Mg2HgS2Te (I-4m2)

Mg2HgS2Te was modelled from Cd2HgS2Te (I-4m2; itself made from CdS by substitution) by replacing Cd by Mg.

How was it computed?
PBEsol: plane-wave DFT (VASP), gave the structure
HSE06: hybrid DFT (VASP), at the PBEsol geometry
PBEsol+SOC: plane-wave DFT (VASP), at the PBEsol geometry
PET-OMat-S: machine-learned potential, relaxed for itself

Computing times, on virtual CPUs of a shared Intel Xeon server
Method | k-points | One run
PBEsol (VASP) | 8×8×8 | not given
PBEsol+SOC (VASP) | 8×8×8 | not given
r2SCAN (GPAW) | 8×8×8 | 20 min on 8 CPUs
HSE06 (VASP) | 8×8×8 | not given
PET-OMat-S | n/a | under 1 s on 1 CPU
One run is the wall time to compute the 6-atom cell from scratch, at fixed geometry with those k-points, plus any analysis of its bands, orbitals and charges, which differs between methods. HSE06 (VASP) takes its exact exchange from every second k-point along each axis.

The formation energy's elemental references include the S8 molecule.

Where are the atoms?
The crystal is tetragonal (I-4m2). Its primitive cell in JSON:
{"lattice_angstrom": [[0.0, -4.2642, 0.0], [-4.2642, 0.0, 0.0], [2.1321, -2.1321, -8.8195]], "species": ["S", "S", "Mg", "Mg", "Te", "Hg"], "fractional": [[0.5809, 0.9191, 0.8381], [0.9191, 0.5809, 0.1619], [0.3477, 0.6523, 0.3046], [0.6523, 0.3477, 0.6954], [0.25, 0.25, 0.5], [0.0, 0.0, 0.0]]}

Mg has 2 S at 2.48 and 2 Te at 2.74 Å; Hg has 4 S at 2.57 Å.

What is known of its stability?
At 0 K, PET-OMat-S finds no imaginary vibration in a supercell of 24 atoms.

What does the calculation predict?
Property | Method and value
Band gap (eV) | PBEsol gives 0.97, HSE06 gives 1.88, PBEsol+SOC gives 0.84
Formation energy (eV/atom) | PBEsol gives −0.774, PET-OMat-S gives −0.780
Volume per atom (Å³) | PBEsol gives 26.73, PET-OMat-S gives 27.80
Bulk modulus (GPa) | PET-OMat-S gives 46
Harmonic-mean electron mass (m_e) | PBEsol gives 0.161

In PBEsol the gap is indirect; the valence edge is mainly Te p.